V4Al3 (I4/mmm)

The starting structure is a calculated one from the Alexandria database (agm005533816).

We optimised the atoms and lattice with plane-wave r2SCAN in our DFT code, keeping the symmetry. We then ran the hybrid HSE06 (our DFT code) on the result. For comparison we relaxed it with PBEsol (our DFT code) and the machine-learned potential SevenNet-l3i5.

Computing times, on virtual CPUs of a shared Intel Xeon server
Method | k-points | One run
r2SCAN (our DFT code) | 11×11×11 | 76 s on 1 CPU
r2SCAN (VASP) | 11×11×11 | not given
PBEsol (our DFT code) | 11×11×11 | 44 s on 1 CPU
r2SCAN+rVV10 (our DFT code) | 11×11×11 | 96 s on 1 CPU
HSE06 (our DFT code) | 10×10×10 | 81 s on 12 CPUs
HISS (our DFT code) | 10×10×10 | 92 s on 12 CPUs
SevenNet-l3i5 | n/a | under 1 s on 1 CPU
One run is the wall time to compute the 7-atom cell from scratch, at fixed geometry with those k-points, plus any analysis of its bands, orbitals and charges, which differs between methods.

HSE06 tends to make a metal's bands too wide and its moments too large, so a GGA is often nearer to measurement. The density of states is a broadened average over interpolated bands, and can be 20% or more from the value at the Fermi level itself.

The crystal is tetragonal (I4/mmm). Its primitive cell in extended XYZ format, in Å:
7
Lattice="0 -3.1301 0 -3.1301 0 0 -1.565 1.565 -10.1353" pbc="T T T"
Al 0 0 0
Al -1.565 -1.565 -4.278
Al -3.13 0 -5.857
V -1.565 -1.565 -7.408
V -3.13 0 -2.728
V -1.565 -1.565 -1.606
V -3.13 0 -8.529

At 0 K, PBEsol finds no imaginary vibration at the zone centre.

Property | r2SCAN | HSE06 | PBEsol | SevenNet-l3i5
Formation energy (eV/atom) | −0.241 | n/a | −0.199 | −0.175
Volume per atom (Å³) | 14.19 | n/a | 14.02 | 14.27
Bulk modulus (GPa) | n/a | n/a | 150 | 123
Density of states at E_F (states/eV per atom) | 0.54 | 0.32 | 0.61 | n/a
Shear modulus (GPa) | n/a | n/a | 95 | 38
Debye temperature from elasticity (K) | n/a | n/a | 609 | 389
Highest phonon at Γ (cm⁻¹) | n/a | n/a | 382 | 323

It has no band gap in r2SCAN, and the states at the Fermi level are mainly V d. It has none in HSE06 or HISS either.